Relaxed structures: LaFeO3

In LaFeO3, every La atom was replaced by Ga, Y or In. Each began in the structure of LaFeO3, and the atoms and the lattice relaxed within its symmetry.

GaFeO3 (Pm-3m), spin-polarized, unstable to distortion according to a learned potential, relaxed in PBE (Quantum ESPRESSO):
{"group": "Pm-3m", "cell": {"a": 3.733}, "sites": [["Fe", "1a", 0, 0, 0], ["Ga", "1b", 0.5, 0.5, 0.5], ["O", "3d", 0, 0, 0.5]]}

InFeO3 (Pm-3m), held on the lattice of LaFeO3, spin-polarized, relaxed in PBE (Quantum ESPRESSO):
{"group": "Pm-3m", "cell": {"a": 3.872}, "sites": [["Fe", "1a", 0, 0, 0], ["In", "1b", 0.5, 0.5, 0.5], ["O", "3d", 0, 0, 0.5]]}
